Relaxed structures: CuIn2O4

One point defect at a time was put into CuIn2O4: Cu vacancy; In vacancy; Li interstitial. The perfect cell has 28 atoms. Its lattice was held, and the atoms relaxed.

A neutral Cu vacancy in CuIn2O4 (I41/amd), 28-atom cell, spin-polarized, relaxed in PBEsol:
{"group": "C222", "cell": {"a": 8.911, "b": 8.914, "c": 8.911}, "sites": [["Cu", "2d", 0, 0, 0.5], ["Cu", "4k", 0.25, 0.25, 0.7519], ["In", "8l", 0.1254, 0.3746, 0.3765], ["In", "8l", 0.1262, 0.1262, 0.126], ["O", "8l", 0.1193, 0.1193, 0.8777], ["O", "8l", 0.1217, 0.3784, 0.6189], ["O", "8l", 0.1262, 0.1262, 0.3811], ["O", "8l", 0.1384, 0.3615, 0.1458]]}

A neutral In vacancy in CuIn2O4 (I41/amd), 28-atom cell, spin-polarized, relaxed in PBEsol:
27
Lattice="4.4571 -4.4557 0 4.4571 4.4557 0 0 0 8.9114" pbc="T T T"
Cu 4.422 4.421 0.017
O 5.528 -1.063 1.045
O 3.394 1.071 1.045
In 3.343 -1.114 1.114
In 5.571 1.114 1.114
O 7.749 1.157 1.183
O 5.615 3.291 1.183
Cu 2.264 2.263 2.211
O 1.135 1.136 3.178
O 3.37 -1.086 3.304
O 5.683 1.225 3.287
In 3.458 -3.252 3.434
In 1.204 -0.999 3.434
O 3.456 3.455 3.382
Cu 4.544 0.086 4.486
O 5.618 -0.996 5.571
O 7.682 1.068 5.569
O 3.461 1.16 5.571
O 5.525 3.224 5.569
In 3.343 3.342 5.57
Cu 6.599 2.142 6.653
In 5.482 -1.229 7.705
In 3.228 1.024 7.705
O 3.316 -1.142 7.835
O 3.23 3.229 7.757
O 5.46 1.003 7.852
O 1.093 1.092 7.962

A neutral Li interstitial in CuIn2O4 (I41/amd), 28-atom cell, spin-polarized, relaxed in PBEsol:
29
Lattice="4.4571 -4.4557 0 4.4571 4.4557 0 0 0 8.9114" pbc="T T T"
Cu 0.048 0.017 0.008
O 3.501 1.02 1.011
O 3.358 -3.281 1.139
In 3.37 -1.128 1.096
O 5.546 -1.1 1.141
In 5.658 1.126 1.065
O 1.206 -1.144 1.176
Cu 2.066 1.817 1.906
O 5.689 1.132 3.213
In 3.379 -3.307 3.341
O 3.315 -1.154 3.299
Li 5.839 -0.839 3.341
In 5.505 3.275 3.341
O 5.531 -3.37 3.387
O 7.816 -0.999 3.467
Cu 4.043 -0.17 4.787
O 3.402 -3.329 5.543
O 5.584 -1.142 5.543
O 1.081 -1.025 5.507
In 5.554 -3.317 5.589
In 7.81 -1.03 5.616
O 3.244 1.27 5.673
Cu 2.246 -2.18 6.675
O 5.65 -3.257 7.763
In 5.582 -1.104 7.798
O 7.75 -1.135 7.77
O 3.429 -1.036 7.833
In 3.371 1.142 7.798
O 5.55 1.064 7.822
